Relaxed structures: Fe2CoPtNi4

A uniaxial stress strained Fe2CoPtNi4 along [010]. Positive strain is tensile. Indices refer to the conventional cell of the ordered crystal (Pmm2). On the tetragonal axes of the simpler crystal in which Co and Ni aren't told apart, [010] is of the type <100>. The atoms and the rest of the lattice relaxed, so that the only stress is the imposed one.

Fe2CoPtNi4 (Pmm2), +1.5% uniaxial strain along [010], spin-polarized, relaxed in PBEsol (VASP):
{"group": "Pmm2", "cell": {"a": 3.545, "b": 3.66, "c": 6.983}, "sites": [["Co", "1c", 0.5, 0, 0.2397], ["Fe", "1a", 0, 0, 0.0027], ["Fe", "1a", 0, 0, 0.4963], ["Ni", "1b", 0, 0.5, 0.2391], ["Ni", "1b", 0, 0.5, 0.7614], ["Ni", "1c", 0.5, 0, 0.7601], ["Ni", "1d", 0.5, 0.5, 0.0008], ["Pt", "1d", 0.5, 0.5, 0.5]]}

Fe2CoPtNi4 (Pmm2), +3% uniaxial strain along [010], spin-polarized, relaxed in PBEsol (VASP):
{"group": "Pmm2", "cell": {"a": 3.529, "b": 3.714, "c": 6.949}, "sites": [["Co", "1c", 0.5, 0, 0.2402], ["Fe", "1a", 0, 0, 0.0028], ["Fe", "1a", 0, 0, 0.4961], ["Ni", "1b", 0, 0.5, 0.2385], ["Ni", "1b", 0, 0.5, 0.7621], ["Ni", "1c", 0.5, 0, 0.7596], ["Ni", "1d", 0.5, 0.5, 0.0006], ["Pt", "1d", 0.5, 0.5, 0.5001]]}

Fe2CoPtNi4 (Pmm2), +4.5% uniaxial strain along [010], spin-polarized, relaxed in PBEsol (VASP):
{"group": "Pmm2", "cell": {"a": 3.514, "b": 3.768, "c": 6.918}, "sites": [["Co", "1c", 0.5, 0, 0.2408], ["Fe", "1a", 0, 0, 0.0028], ["Fe", "1a", 0, 0, 0.496], ["Ni", "1b", 0, 0.5, 0.2379], ["Ni", "1b", 0, 0.5, 0.7628], ["Ni", "1c", 0.5, 0, 0.7591], ["Ni", "1d", 0.5, 0.5, 0.0005], ["Pt", "1d", 0.5, 0.5, 0.5001]]}

Fe2CoPtNi4 (Pmm2), +4.5% uniaxial strain along [010], other dimensions held, spin-polarized, relaxed in PBEsol (VASP):
{"group": "Pmm2", "cell": {"a": 3.562, "b": 3.768, "c": 7.02}, "sites": [["Co", "1c", 0.5, 0, 0.2407], ["Fe", "1a", 0, 0, 0.003], ["Fe", "1a", 0, 0, 0.4958], ["Ni", "1b", 0, 0.5, 0.2388], ["Ni", "1b", 0, 0.5, 0.762], ["Ni", "1c", 0.5, 0, 0.7591], ["Ni", "1d", 0.5, 0.5, 0.0006], ["Pt", "1d", 0.5, 0.5, 0.5]]}
